Relaxed structures: RhCo2Al4

Films of RhCo2Al4 were cut with (11-20) or (10-11) faces. Each has the bulk's composition, and bare surfaces. Indices refer to the conventional cell of the ordered crystal (R-3m). The in-plane lattice was held at the bulk's, and all atoms relaxed.

The (11-20) surface of RhCo2Al4 (R-3m), 10.2 Å film, relaxed in r2SCAN:
35
Lattice="6.8995 0.0018 0 -2.4025 6.6272 0 0 0 21.1308" pbc="T T F"
Al 5.639 0.752 6.463
Co 1.034 1.668 6.544
Rh -1.201 3.314 6.545
Co 3.462 4.961 6.544
Al -1.142 5.877 6.463
Al 3.309 2.458 6.584
Al 1.188 4.171 6.584
Al 2.379 0.851 8.531
Co 4.643 1.674 8.512
Al 0.117 2.536 8.544
Al 4.38 4.093 8.544
Co -0.146 4.955 8.512
Al 2.117 5.778 8.531
Rh 0 0 8.554
Al 5.564 0.776 10.565
Co 1.053 1.623 10.565
Al 3.302 2.453 10.565
Rh -1.201 3.314 10.565
Al 1.195 4.176 10.565
Co 3.444 5.006 10.565
Al -1.067 5.853 10.565
Rh 0 0 12.577
Al 2.379 0.851 12.6
Co 4.643 1.674 12.618
Al 0.117 2.536 12.587
Al 4.38 4.093 12.587
Co -0.146 4.955 12.618
Al 2.117 5.778 12.6
Al 3.309 2.458 14.547
Al 1.188 4.171 14.547
Co 1.034 1.668 14.587
Rh -1.201 3.314 14.586
Co 3.462 4.961 14.587
Al 5.639 0.752 14.668
Al -1.142 5.877 14.668

The (11-20) surface of RhCo2Al4 (R-3m), 10.2 Å film, relaxed in PBEsol:
35
Lattice="6.8873 0.0001 0 -2.3999 6.62 0 0 0 21.1308" pbc="T T F"
Al 5.629 0.75 6.454
Al -1.141 5.87 6.454
Co 1.029 1.667 6.556
Al 3.302 2.455 6.566
Rh -1.2 3.31 6.556
Al 1.186 4.165 6.566
Co 3.458 4.953 6.556
Al 2.377 0.853 8.53
Co 4.639 1.668 8.512
Co -0.152 4.952 8.512
Al 2.11 5.767 8.53
Rh 0 0 8.556
Al 0.121 2.538 8.55
Al 4.367 4.082 8.55
Al 5.551 0.772 10.565
Co 1.047 1.62 10.565
Al 3.296 2.444 10.565
Rh -1.2 3.31 10.565
Al 1.192 4.176 10.565
Co 3.44 5 10.565
Al -1.063 5.848 10.565
Rh 0 0 12.575
Al 2.377 0.853 12.601
Co 4.639 1.668 12.618
Al 0.121 2.538 12.581
Al 4.367 4.082 12.581
Co -0.152 4.952 12.618
Al 2.11 5.767 12.601
Co 1.029 1.667 14.575
Al 3.302 2.455 14.565
Rh -1.2 3.31 14.575
Al 1.186 4.165 14.565
Co 3.458 4.953 14.575
Al 5.629 0.75 14.677
Al -1.141 5.87 14.677

The (10-11) surface of RhCo2Al4 (R-3m), 10.4 Å film, spin-polarized, relaxed in r2SCAN:
21
Lattice="4.0699 0 0 -2.0349 6.5925 0 0 0 22.5895" pbc="T T F"
Al 2.035 5.332 6.612
Co 0 1.099 6.987
Al 0 3.445 7.585
Rh 0 5.962 7.756
Al 2.035 1.823 8.286
Co 2.035 4.198 8.696
Al 0 0.093 9.173
Al 0 4.621 9.974
Co 2.035 0.467 10.399
Al 2.035 2.828 10.843
Rh 2.035 5.334 11.295
Al 0 1.248 11.747
Co 0 3.609 12.19
Al 0 6.047 12.615
Al 2.035 3.983 13.417
Co 2.035 6.471 13.893
Al 0 2.253 14.303
Rh 0 4.706 14.834
Al 2.035 0.632 15.004
Co 2.035 2.977 15.602
Al 2.035 5.337 15.978

The (10-11) surface of RhCo2Al4 (R-3m), 10.4 Å film, spin-polarized, relaxed in PBEsol:
21
Lattice="4.0654 0 0 -2.0327 6.5804 0 0 0 22.5895" pbc="T T F"
Al 2.033 5.335 6.608
Co 0 1.095 7.049
Al 0 3.429 7.579
Rh 0 5.951 7.762
Al 2.033 1.82 8.27
Co 2.033 4.202 8.698
Al 0 0.125 9.183
Al 0 4.611 9.963
Co 2.033 0.459 10.417
Al 2.033 2.822 10.823
Rh 2.033 5.324 11.295
Al 0 1.247 11.766
Co 0 3.609 12.173
Al 0 6.038 12.627
Al 2.033 3.944 13.407
Co 2.033 6.447 13.892
Al 0 2.248 14.319
Rh 0 4.698 14.828
Al 2.033 0.64 15.01
Co 2.033 2.973 15.54
Al 2.033 5.314 15.982
